Relaxed structures: In2TeSe

In In2TeSe, one Se atom in 9 was replaced by As, Sb or I. All runs used one cell of 36 atoms, in which the atoms and the lattice relaxed.

In2TeSe (Cm), relaxed in r2SCAN+D3(BJ):
{"group": "Cm", "cell": {"a": 11.874, "b": 4.253, "c": 5.034, "beta": 109.55}, "sites": [["In", "2a", 0.1129, 0, 0.9736], ["In", "2a", 0.3904, 0.5, 0.0556], ["Se", "2a", 0.3402, 0, 0.3302], ["Te", "2a", 0.1565, 0.5, 0.6406]]}

In2TeSe (Cm), relaxed in rVV10:
{"group": "Cm", "cell": {"a": 12.19, "b": 4.373, "c": 4.927, "beta": 109.86}, "sites": [["In", "2a", 0.1145, 0, 0.981], ["In", "2a", 0.3888, 0.5, 0.0477], ["Se", "2a", 0.3438, 0, 0.3439], ["Te", "2a", 0.1528, 0.5, 0.6274]]}

As substituting for Se in In2TeSe (Cm), 1 in 9, spin-polarized, relaxed in r2SCAN+D3(BJ):
36
Lattice="7.5796 6.4112 -4.6282 -7.5796 6.4112 4.6282 10.1315 0 4.9085" pbc="T T T"
Te 5.068 4.27 -2.942
Te 5.068 8.552 -2.942
Te 11.016 6.411 -2.83
Se 2.415 2.121 -1.462
Se 8.334 4.252 -1.451
Se 2.44 6.411 -1.485
Se 8.334 8.57 -1.451
Se 2.415 10.701 -1.462
In 1.388 4.275 -0.202
In 7.32 6.411 -0.178
In 1.388 8.548 -0.202
In 4.504 2.13 0.218
In 10.454 4.257 0.221
In 4.538 6.411 0.199
In 10.454 8.566 0.221
In 4.504 10.692 0.218
In 16.234 6.411 0.337
Te -2.478 6.411 1.711
Te 9.362 2.143 1.846
Te 3.461 4.285 1.78
Te 9.404 6.411 1.79
Te 3.461 8.538 1.78
Te 9.362 10.68 1.846
Se 0.769 6.411 3.207
Se 6.71 4.311 3.3
Se 6.71 8.512 3.3
In 5.697 2.07 4.439
In 5.697 10.752 4.439
In -0.294 4.283 4.493
In -6.248 6.411 4.489
In -0.294 8.54 4.493
In 5.63 6.411 4.594
In 2.842 6.411 4.921
In 8.738 4.264 5.077
In 8.738 8.558 5.077
As -0.847 6.411 7.728

As substituting for Se in In2TeSe (Cm), 1 in 9, spin-polarized, relaxed in rVV10:
36
Lattice="7.8052 6.5643 -4.4639 -7.8052 6.5643 4.4639 10.4837 0 4.8171" pbc="T T T"
Te 5.268 4.374 -2.771
Te 5.268 8.755 -2.771
Te 11.408 6.564 -2.65
In 1.438 4.372 -0.16
In 1.438 8.756 -0.16
In 7.554 6.564 -0.07
In 4.652 2.189 0.158
In 10.794 4.366 0.241
In 4.681 6.564 0.156
In 10.794 8.763 0.241
In 4.652 10.94 0.158
In 16.775 6.564 0.348
Te -2.497 6.564 1.712
Te 3.605 4.382 1.801
Te 3.605 8.747 1.801
Te 9.7 2.19 1.918
Te 9.725 6.564 1.881
Te 9.7 10.939 1.918
Se 0.766 2.205 3.045
Se 0.766 10.924 3.045
Se 0.792 6.564 3.055
Se 6.89 4.408 3.184
Se 6.89 8.721 3.184
Se 12.945 2.173 3.316
Se 12.965 6.564 3.303
Se 12.945 10.956 3.316
In 5.894 2.108 4.397
In -0.279 4.391 4.423
In -6.427 6.564 4.373
In -0.279 8.738 4.423
In 5.894 11.02 4.397
In 5.831 6.564 4.561
In 2.958 6.564 4.763
In 9.049 4.362 4.906
In 9.049 8.766 4.906
As -0.892 6.564 7.433

As substituting for Se in In2TeSe (Cm), 1 in 9, spin-polarized, relaxed in r2SCAN+D4:
36
Lattice="7.5464 6.4055 -4.8217 -7.5464 6.4055 4.8217 10.0441 0 5.0431" pbc="T T T"
Te 5.014 4.261 -3.092
Te 5.014 8.55 -3.092
Te 10.973 6.405 -3.009
Se 2.385 2.122 -1.462
Se 8.297 4.252 -1.531
Se 2.423 6.405 -1.488
Se 8.297 8.559 -1.531
Se 2.385 10.689 -1.462
In 7.278 6.405 -0.252
In 1.379 4.277 -0.191
In 1.379 8.534 -0.191
In 4.471 2.127 0.22
In 10.378 4.248 0.187
In 4.511 6.405 0.205
In 10.378 8.563 0.187
In 4.471 10.683 0.22
In 16.11 6.405 0.337
Te 9.339 6.405 1.749
Te 9.274 2.134 1.805
Te 3.453 4.282 1.797
Te -2.508 6.405 1.763
Te 3.453 8.529 1.797
Te 9.274 10.677 1.805
Se 0.754 6.405 3.317
Se 6.688 4.313 3.433
Se 6.688 8.498 3.433
In 5.649 2.086 4.561
In -0.31 4.273 4.597
In -0.31 8.538 4.597
In 5.649 10.725 4.561
In -6.225 6.405 4.692
In 5.577 6.405 4.709
In 2.795 6.405 5.069
In 8.655 4.269 5.276
In 8.655 8.542 5.276
As -0.847 6.405 8.069

Sb substituting for Se in In2TeSe (Cm), 1 in 9, relaxed in r2SCAN+D3(BJ):
36
Lattice="7.6046 6.4259 -4.6686 -7.6046 6.4259 4.6686 10.1439 0 4.9143" pbc="T T T"
Te 5.066 4.262 -2.958
Te 5.066 8.589 -2.958
Te 11.034 6.426 -2.866
Se 2.403 2.126 -1.459
Se 8.336 4.262 -1.484
Se 2.449 6.426 -1.47
Se 8.336 8.59 -1.484
Se 2.403 10.726 -1.459
In 1.398 4.288 -0.183
In 7.337 6.426 -0.194
In 1.398 8.564 -0.183
In 4.508 2.131 0.202
In 10.463 4.261 0.176
In 4.557 6.426 0.199
In 10.463 8.591 0.176
In 4.508 10.721 0.202
In 16.278 6.426 0.398
Te 9.449 6.426 1.746
Te 9.38 2.143 1.815
Te 3.488 4.29 1.783
Te -2.487 6.426 1.75
Te 3.488 8.562 1.783
Te 9.38 10.709 1.815
Se 0.772 6.426 3.21
Se 6.75 4.365 3.319
Se 6.75 8.487 3.319
In 5.686 2.184 4.473
In -0.311 4.303 4.496
In -6.278 6.426 4.526
In -0.311 8.549 4.496
In 5.686 10.668 4.473
In 5.638 6.426 4.633
In 2.846 6.426 4.928
In 8.764 4.288 5.114
In 8.764 8.564 5.114
Sb -0.878 6.426 7.591

Sb substituting for Se in In2TeSe (Cm), 1 in 9, relaxed in rVV10:
36
Lattice="7.8158 6.5931 -4.4964 -7.8158 6.5931 4.4964 10.4832 0 4.8268" pbc="T T T"
Te 5.265 4.372 -2.778
Te 5.265 8.814 -2.778
Te 11.419 6.593 -2.671
In 1.445 4.397 -0.166
In 1.445 8.789 -0.166
In 7.558 6.593 -0.082
In 4.65 2.206 0.146
In 4.65 10.98 0.146
In 10.777 4.378 0.23
In 4.687 6.593 0.169
In 10.777 8.809 0.23
In 16.805 6.593 0.438
Te -2.497 6.593 1.736
Te 3.611 4.397 1.802
Te 3.611 8.789 1.802
Te 9.693 2.189 1.908
Te 9.744 6.593 1.86
Te 9.693 10.998 1.908
Se 0.754 2.209 3.053
Se 0.809 6.593 3.053
Se 0.754 10.977 3.053
Se 6.913 4.464 3.2
Se 6.913 8.722 3.2
Se 12.942 2.181 3.32
Se 12.984 6.593 3.314
Se 12.942 11.005 3.32
In 5.872 2.23 4.447
In -0.287 4.417 4.403
In -6.433 6.593 4.385
In -0.287 8.77 4.403
In 5.872 10.956 4.447
In 5.834 6.593 4.59
In 2.96 6.593 4.785
In 9.062 4.394 4.937
In 9.062 8.792 4.937
Sb -0.937 6.593 7.306

Sb substituting for Se in In2TeSe (Cm), 1 in 9, relaxed in r2SCAN+D4:
36
Lattice="7.5791 6.4257 -4.815 -7.5791 6.4257 4.815 10.0834 0 5.0251" pbc="T T T"
Te 5.019 4.268 -3.085
Te 5.019 8.583 -3.085
Te 10.987 6.426 -2.995
Se 2.387 2.13 -1.453
Se 8.302 4.259 -1.533
Se 2.435 6.426 -1.462
Se 8.302 8.592 -1.533
Se 2.387 10.721 -1.453
In 1.39 4.29 -0.171
In 7.307 6.426 -0.244
In 1.39 8.562 -0.171
In 10.416 4.259 0.146
In 10.416 8.592 0.146
In 4.483 2.127 0.221
In 4.535 6.426 0.216
In 4.483 10.724 0.221
In 16.182 6.426 0.379
Te 9.408 6.426 1.714
Te 9.332 2.147 1.79
Te 3.477 4.291 1.804
Te -2.508 6.426 1.787
Te 3.477 8.561 1.804
Te 9.332 10.705 1.79
Se 0.76 6.426 3.317
Se 6.738 4.372 3.424
Se 6.738 8.48 3.424
In 5.658 2.184 4.546
In 5.658 10.668 4.546
In -0.319 4.299 4.599
In -0.319 8.552 4.599
In -6.263 6.426 4.675
In 5.604 6.426 4.723
In 2.817 6.426 5.054
In 8.7 4.289 5.276
In 8.7 8.562 5.276
Sb -0.865 6.426 7.822

I substituting for Se in In2TeSe (Cm), 1 in 9, relaxed in r2SCAN+D3(BJ):
36
Lattice="7.7131 6.5449 -4.4213 -7.7131 6.5449 4.4213 10.3421 0 4.7292" pbc="T T T"
Te 5.319 4.366 -2.783
Te 11.172 6.545 -2.816
Te 5.319 8.724 -2.783
Se 8.463 4.377 -1.415
Se 8.463 8.713 -1.415
I 14.344 6.545 -1.291
In 1.442 4.397 -0.23
In 1.442 8.692 -0.23
In 7.43 6.545 -0.106
In 4.622 2.19 0.121
In 4.622 10.9 0.121
In 4.61 6.545 0.192
In 10.556 4.359 0.254
In 10.556 8.731 0.254
In 16.786 6.545 0.437
Te 3.545 4.341 1.716
Te -2.471 6.545 1.663
Te 3.545 8.748 1.716
Te 9.531 2.184 1.833
Te 9.563 6.545 1.827
Te 9.531 10.906 1.833
Se 0.801 6.545 3.022
Se 12.845 2.283 3.12
Se 12.845 10.807 3.12
Se 6.801 4.399 3.195
Se 12.836 6.545 3.224
Se 6.801 8.69 3.195
In -6.218 6.545 3.953
In -0.266 4.367 4.275
In -0.266 8.723 4.275
In 5.741 6.545 4.461
In 2.908 6.545 4.712
In 5.64 2.545 4.761
In 8.971 4.395 4.814
In 8.971 8.695 4.814
In 5.64 10.545 4.761

I substituting for Se in In2TeSe (Cm), 1 in 9, relaxed in rVV10 (doubtful: it relaxed to a cell whose proportions differ from the given one's by over 8%):
36
Lattice="8.0549 6.6561 -4.173 -8.0549 6.6561 4.173 10.8816 0 4.6051" pbc="T T T"
Te 5.599 4.437 -2.574
Te 5.599 8.875 -2.574
Te 11.83 6.656 -2.477
I 15.032 6.656 -1.215
In 4.878 2.237 0.011
In 1.474 4.479 0.016
In 4.839 6.656 0.022
In 1.474 8.833 0.016
In 4.878 11.075 0.011
In 11.1 4.437 0.118
In 7.777 6.656 0.13
In 11.1 8.875 0.118
In 17.593 6.656 0.419
Te -2.495 6.656 1.597
Te 3.833 4.427 1.749
Te 3.833 8.885 1.749
Te 10.107 2.231 1.878
Te 10.149 6.656 1.868
Te 10.107 11.082 1.878
Se 0.727 2.205 2.802
Se 0.772 6.656 2.826
Se 0.727 11.107 2.802
Se 7.061 4.456 3.005
Se 7.061 8.856 3.005
Se 13.403 2.276 3.095
Se 13.375 6.656 3.142
Se 13.403 11.037 3.095
In -6.511 6.656 4.022
In -0.244 4.426 4.233
In -0.244 8.886 4.233
In 3.11 6.656 4.354
In 6.055 6.656 4.413
In 9.427 4.454 4.459
In 9.427 8.858 4.459
In 5.916 2.593 4.76
In 5.916 10.719 4.76

I substituting for Se in In2TeSe (Cm), 1 in 9, relaxed in r2SCAN+D4:
36
Lattice="7.6817 6.5605 -4.5526 -7.6817 6.5605 4.5526 10.2642 0 4.8071" pbc="T T T"
Te 5.282 4.369 -2.889
Te 5.282 8.753 -2.889
Se 8.449 4.389 -1.445
Se 8.449 8.732 -1.445
I 14.287 6.561 -1.345
In 1.442 4.402 -0.271
In 1.442 8.719 -0.271
In 7.389 6.561 -0.171
In 4.589 2.192 0.127
In 4.589 10.929 0.127
In 4.58 6.561 0.216
In 10.48 4.362 0.292
In 10.48 8.759 0.292
In 16.695 6.561 0.454
Te 3.51 4.347 1.714
Te -2.458 6.561 1.686
Te 3.51 8.774 1.714
Te 9.439 2.181 1.825
Te 9.478 6.561 1.83
Te 9.439 10.94 1.825
Se 0.806 6.561 3.101
Se 12.763 2.279 3.169
Se 12.763 10.843 3.169
Se 6.746 4.413 3.278
Se 12.762 6.561 3.282
Se 6.746 8.708 3.278
In -6.192 6.561 4.041
In -0.277 4.38 4.328
In -0.277 8.741 4.328
In 5.688 6.561 4.548
In 5.596 2.527 4.797
In 2.864 6.561 4.844
In 5.596 10.594 4.797
In 8.901 4.407 4.917
In 8.901 8.714 4.917
Te -4.258 6.561 6.146
